Relaxed structures: YScN2

Superlattices of YScN2 and YInN2 were built with (0001) interfaces. Each has n planes of Sc and then n of In, and n was varied. Indices refer to the conventional cell of the ordered crystal (R-3m). On the cubic axes of the simpler crystal in which Sc and Y aren't told apart, (0001) is of the type {111}. Each stands free: its atoms and lattice relaxed, so the two kinds of layer share one in-plane lattice. The two pure crystals are given unstrained, in the same structure.

Y2ScInN4 (R-3m), 1 + 1 superlattice, relaxed in LDA (Quantum ESPRESSO):
{"group": "R-3m", "cell": {"a": 3.327, "c": 31.877}, "sites": [["In", "3b", 0, 0, 0.5], ["N", "6c", 0, 0, 0.1254], ["N", "6c", 0, 0, 0.3725], ["Sc", "3a", 0, 0, 0], ["Y", "6c", 0, 0, 0.25]]}

Y2ScInN4 (R-3m), 2 + 2 superlattice, relaxed in LDA (Quantum ESPRESSO):
{"group": "R-3m", "cell": {"a": 3.327, "c": 63.751}, "sites": [["In", "6c", 0, 0, 0.3751], ["N", "6c", 0, 0, 0.0624], ["N", "6c", 0, 0, 0.1887], ["N", "6c", 0, 0, 0.3122], ["N", "6c", 0, 0, 0.4388], ["Sc", "6c", 0, 0, 0.1251], ["Y", "3a", 0, 0, 0], ["Y", "3b", 0, 0, 0.5], ["Y", "6c", 0, 0, 0.2499]]}

YInN2 (R-3m), relaxed in LDA (Quantum ESPRESSO):
{"group": "R-3m", "cell": {"a": 3.38, "c": 15.803}, "sites": [["In", "3b", 0, 0, 0.5], ["N", "6c", 0, 0, 0.2494], ["Y", "3a", 0, 0, 0]]}
